Relaxed structures: SiO2

Biaxial strain was applied to SiO2 in the (100) plane. Positive strain is tensile. The atoms and the rest of the lattice relaxed, so that the only stress is the imposed one.

SiO2 (Imma), relaxed in PBE:
{"group": "Imma", "cell": {"a": 5.287, "b": 9.664, "c": 8.938}, "sites": [["O", "4a", 0, 0, 0], ["O", "4e", 0, 0.25, 0.884], ["O", "8g", 0.25, 0.0441, 0.75], ["Si", "8h", 0, 0.0856, 0.8454]]}

SiO2 (Imma), relaxed in r2SCAN:
{"group": "Imma", "cell": {"a": 5.247, "b": 9.537, "c": 8.891}, "sites": [["O", "4a", 0, 0, 0], ["O", "4e", 0, 0.25, 0.8798], ["O", "8g", 0.25, 0.0421, 0.75], ["Si", "8h", 0, 0.0843, 0.8446]]}

SiO2 (Imma), -0.8% biaxial strain in the (100) plane, relaxed in PBE:
{"group": "Imma", "cell": {"a": 5.32, "b": 9.606, "c": 8.858}, "sites": [["O", "4b", 0, 0, 0.5], ["O", "4e", 0, 0.25, 0.6196], ["O", "8g", 0.25, 0.0414, 0.75], ["Si", "8h", 0, 0.0845, 0.6562]]}

SiO2 (Imma), -0.8% biaxial strain in the (100) plane, relaxed in r2SCAN:
{"group": "Imma", "cell": {"a": 5.28, "b": 9.442, "c": 8.827}, "sites": [["O", "4a", 0, 0, 0], ["O", "4e", 0, 0.25, 0.8736], ["O", "8g", 0.25, 0.0374, 0.75], ["Si", "8h", 0, 0.0821, 0.8425]]}

SiO2 (Imma), +0.8% biaxial strain in the (100) plane, relaxed in PBE:
{"group": "Imma", "cell": {"a": 5.253, "b": 9.761, "c": 9.001}, "sites": [["O", "4a", 0, 0, 0], ["O", "4e", 0, 0.25, 0.8891], ["O", "8g", 0.25, 0.0484, 0.75], ["Si", "8h", 0, 0.0875, 0.8474]]}

SiO2 (Imma), +0.8% biaxial strain in the (100) plane, relaxed in r2SCAN:
{"group": "Imma", "cell": {"a": 5.214, "b": 9.594, "c": 8.969}, "sites": [["O", "4a", 0, 0, 0], ["O", "4e", 0, 0.25, 0.8832], ["O", "8g", 0.25, 0.0447, 0.75], ["Si", "8h", 0, 0.0853, 0.8461]]}

SiO2 (Imma), +1.6% biaxial strain in the (100) plane, relaxed in PBE:
{"group": "Imma", "cell": {"a": 5.221, "b": 9.838, "c": 9.073}, "sites": [["O", "4b", 0, 0, 0.5], ["O", "4e", 0, 0.25, 0.6075], ["O", "8g", 0.25, 0.0514, 0.75], ["Si", "8h", 0, 0.0888, 0.6511]]}

SiO2 (Imma), +1.6% biaxial strain in the (100) plane, relaxed in r2SCAN:
{"group": "Imma", "cell": {"a": 5.183, "b": 9.67, "c": 9.041}, "sites": [["O", "4a", 0, 0, 0], ["O", "4e", 0, 0.25, 0.887], ["O", "8g", 0.25, 0.048, 0.75], ["Si", "8h", 0, 0.0867, 0.8478]]}

SiO2 (Imma), +1.6% biaxial strain in the (100) plane, other dimensions held, relaxed in PBE:
{"group": "Imma", "cell": {"a": 5.286, "b": 9.838, "c": 9.073}, "sites": [["O", "4a", 0, 0, 0], ["O", "4e", 0, 0.25, 0.8903], ["O", "8g", 0.25, 0.0514, 0.75], ["Si", "8h", 0, 0.0883, 0.8479]]}

SiO2 (Imma), +1.6% biaxial strain in the (100) plane, other dimensions held, relaxed in r2SCAN:
{"group": "Imma", "cell": {"a": 5.247, "b": 9.67, "c": 9.041}, "sites": [["O", "4a", 0, 0, 0], ["O", "4e", 0, 0.25, 0.8851], ["O", "8g", 0.25, 0.0481, 0.75], ["Si", "8h", 0, 0.0863, 0.8468]]}
